Relaxed structures: Pd3NiGe4

In Pd3NiGe4, one Ge atom in 16 (next to 2 Ge, 2 Ni and 4 Pd) was replaced by As or Sn. All runs used one cell of 32 atoms, in which the atoms and the lattice relaxed.

Pd3NiGe4 (Pm), relaxed in r2SCAN:
{"group": "Pm", "cell": {"a": 5.71, "b": 3.503, "c": 6.179, "beta": 90.12}, "sites": [["Ge", "1a", 0.1757, 0, 0.6258], ["Ge", "1a", 0.6882, 0, 0.2622], ["Ge", "1b", 0.2942, 0.5, 0.1057], ["Ge", "1b", 0.8212, 0.5, 0.784], ["Ni", "1a", 0.9993, 0, 0.9993], ["Pd", "1a", 0.5026, 0, 0.8862], ["Pd", "1b", 0.4959, 0.5, 0.501], ["Pd", "1b", 0.9918, 0.5, 0.3814]]}

Pd3NiGe4 (Pm), relaxed in PBEsol:
{"group": "Pm", "cell": {"a": 5.691, "b": 3.483, "c": 6.122, "beta": 90.15}, "sites": [["Ge", "1a", 0.1753, 0, 0.6242], ["Ge", "1a", 0.6863, 0, 0.2633], ["Ge", "1b", 0.2958, 0.5, 0.1046], ["Ge", "1b", 0.8219, 0.5, 0.7853], ["Ni", "1a", 0.0011, 0, 0.0021], ["Pd", "1a", 0.5047, 0, 0.8839], ["Pd", "1b", 0.494, 0.5, 0.503], ["Pd", "1b", 0.99, 0.5, 0.3793]]}

As substituting for Ge (next to 2 Ge, 2 Ni and 4 Pd) in Pd3NiGe4 (Pm), 1 in 16, relaxed in r2SCAN:
32
Lattice="-5.6845 0 -6.1832 5.7092 0 -6.1742 5.6968 -7.0519 0.0045" pbc="T T T"
Ge 1.684 -1.756 -11.717
Ge 3.942 -3.524 -10.718
Pd 5.668 -5.289 -9.992
Pd -0.029 -1.769 -9.997
Pd 2.838 -5.289 -9.255
Pd 2.847 -1.756 -9.26
Ge 1.04 -3.508 -8.511
Ge 1.013 -0.003 -8.498
Ge 4.694 -5.289 -7.509
Ge -1.001 -1.752 -7.505
Ge 4.696 -1.774 -7.5
Pd 2.874 -7.05 -6.876
Pd 2.874 -3.528 -6.876
Pd 2.868 -0.012 -6.867
Ni 5.708 -7.039 -6.182
Ni 0.001 -3.533 -6.198
Ni 5.708 -3.539 -6.182
Ge 1.698 -5.289 -5.515
Ge 7.382 -5.289 -5.517
Ge 1.672 -1.77 -5.539
Ge 3.933 -3.525 -4.556
Ge -1.764 -0.001 -4.561
Ge 3.93 -0.002 -4.54
Pd 5.662 -5.289 -3.803
Pd -0.041 -1.757 -3.819
Pd 2.832 -5.289 -3.088
Pd 2.835 -1.77 -3.081
Ge 1.001 -3.523 -2.32
Ge 1.027 -0.017 -2.333
As 4.69 -5.289 -1.322
Pd 2.856 -3.514 -0.688
Ni 5.685 -7.045 -0.015

As substituting for Ge (next to 2 Ge, 2 Ni and 4 Pd) in Pd3NiGe4 (Pm), 1 in 16, relaxed in PBEsol:
32
Lattice="-5.6568 0 -6.1167 5.6859 0 -6.1119 5.6713 -7.0215 0.0024" pbc="T T T"
Ge 1.695 -1.75 -11.604
Ge 3.915 -3.509 -10.599
Pd 5.636 -5.266 -9.907
Pd -0.036 -1.758 -9.91
Pd 2.826 -1.748 -9.151
Pd 2.816 -5.266 -9.145
Ge 1.029 -3.493 -8.433
Ge 1.008 -0.001 -8.422
Ge 4.681 -5.266 -7.421
Ge 4.683 -1.765 -7.414
Ge -0.989 -1.746 -7.417
Pd 2.876 -7.02 -6.821
Pd 2.876 -3.512 -6.821
Pd 2.873 -0.006 -6.815
Ni 0.012 -7.016 -6.113
Ni 5.697 -7.01 -6.101
Ni 0.012 -3.516 -6.113
Ni 5.697 -3.522 -6.101
Ge 1.7 -5.266 -5.471
Ge 7.363 -5.266 -5.471
Ge 1.681 -1.76 -5.49
Ge 3.905 -3.51 -4.501
Ge -1.767 -0.001 -4.503
Ge 3.9 -0.001 -4.485
Pd 5.625 -5.266 -3.782
Pd -0.05 -1.753 -3.796
Pd 2.811 -5.266 -3.037
Pd 2.811 -1.762 -3.037
Ge 0.994 -3.51 -2.308
Ge 1.015 -0.018 -2.319
As 4.677 -5.266 -1.302
Pd 2.859 -3.504 -0.701

Sn substituting for Ge (next to 2 Ge, 2 Ni and 4 Pd) in Pd3NiGe4 (Pm), 1 in 16, relaxed in r2SCAN:
32
Lattice="-5.7307 0 -6.1976 5.75 0 -6.1834 5.7404 -7.052 0.0071" pbc="T T T"
Ge 1.728 -1.749 -11.683
Ge 3.977 -3.508 -10.756
Pd 5.695 -5.289 -10.019
Pd -0.038 -1.778 -10.011
Pd 2.881 -5.289 -9.295
Pd 2.865 -1.749 -9.275
Ge 1.064 -3.507 -8.529
Ge 0.999 -0.002 -8.519
Ge 4.717 -5.289 -7.518
Ge -1.018 -1.759 -7.529
Ge 4.722 -1.767 -7.521
Pd 2.902 -7.05 -6.891
Pd 2.902 -3.528 -6.891
Pd 2.833 -0.058 -6.88
Ni 5.737 -7.05 -6.195
Ni 5.737 -3.528 -6.195
Ni 0.056 -3.417 -6.144
Ni 5.796 -0.109 -6.137
Ge 1.673 -5.289 -5.558
Ge 7.445 -5.289 -5.556
Ge 1.718 -1.777 -5.493
Ge 3.967 -7.038 -4.562
Ge 3.967 -3.54 -4.562
Ge 3.967 -0.018 -4.565
Pd 5.726 -5.289 -3.853
Pd -0.048 -1.748 -3.821
Pd 2.78 -5.289 -3.147
Pd 2.855 -1.777 -3.084
Ge 0.99 -3.524 -2.328
Ge 1.054 -0.019 -2.338
Sn 4.708 -5.289 -1.3
Pd 2.823 -3.468 -0.689

Sn substituting for Ge (next to 2 Ge, 2 Ni and 4 Pd) in Pd3NiGe4 (Pm), 1 in 16, relaxed in PBEsol:
32
Lattice="-5.7106 0 -6.1347 5.7332 0 -6.1236 5.7219 -7.0139 0.0055" pbc="T T T"
Ni 0.081 -0.102 -12.195
Ge 1.733 -1.742 -11.573
Ge 3.956 -3.489 -10.644
Pd 5.669 -5.26 -9.941
Pd -0.047 -1.773 -9.925
Pd 2.864 -5.26 -9.19
Pd 2.848 -1.738 -9.173
Ge 1.062 -3.49 -8.455
Ge 0.991 -0.003 -8.448
Ge 4.708 -5.26 -7.436
Ge -1.01 -1.754 -7.445
Ge 4.712 -1.753 -7.439
Pd 2.907 -3.505 -6.838
Pd 2.833 -0.059 -6.83
Pd -2.814 -0.002 -6.844
Ni 5.732 -3.505 -6.117
Ni 0.07 -3.405 -6.066
Ni 0.01 -0.002 -6.123
Ge 1.685 -5.26 -5.51
Ge 7.431 -5.26 -5.511
Ge 1.722 -1.765 -5.444
Ge 3.945 -6.996 -4.509
Ge 3.945 -3.525 -4.509
Ge 3.944 -0.018 -4.515
Pd 5.701 -5.26 -3.828
Pd -0.059 -1.734 -3.796
Pd 2.759 -5.26 -3.096
Pd 2.837 -1.769 -3.044
Ge 0.98 -3.503 -2.318
Ge 1.051 -0.017 -2.326
Sn 4.699 -5.26 -1.278
Pd 2.822 -3.448 -0.7
